Relaxed structures: ZrPtNi2Si4

In ZrPtNi2Si4 at 8 GPa, every Ni atom was replaced by Co or Pd. Each began in the structure of ZrPtNi2Si4, and the atoms and the lattice relaxed at 8 GPa within its symmetry.

ZrPtCo2Si4 (Pm), at 8 GPa, relaxed in PBEsol (VASP):
{"group": "Pm", "cell": {"a": 4.224, "b": 4.048, "c": 6.108, "beta": 92.05}, "sites": [["Co", "1a", 0.5544, 0, 0.6582], ["Co", "1b", 0.2841, 0.5, 0.4622], ["Pt", "1a", 0.8317, 0, 0.0513], ["Si", "1a", 0.0655, 0, 0.6784], ["Si", "1a", 0.3554, 0, 0.2909], ["Si", "1b", 0.7772, 0.5, 0.6417], ["Si", "1b", 0.8128, 0.5, 0.2598], ["Zr", "1b", 0.3189, 0.5, 0.9576]]}

ZrPtPd2Si4 (Pm), at 8 GPa, relaxed in PBEsol (VASP) (doubtful):
{"group": "Pm", "cell": {"a": 4.774, "b": 3.865, "c": 6.341, "beta": 97.43}, "sites": [["Pd", "1a", 0.3727, 0, 0.5664], ["Pd", "1b", 0.7834, 0.5, 0.4588], ["Pt", "1a", 0.2025, 0, 0.0316], ["Si", "1a", 0.6542, 0, 0.2463], ["Si", "1a", 0.8707, 0, 0.6969], ["Si", "1b", 0.1954, 0.5, 0.7597], ["Si", "1b", 0.2141, 0.5, 0.2763], ["Zr", "1b", 0.7071, 0.5, 0.9639]]}
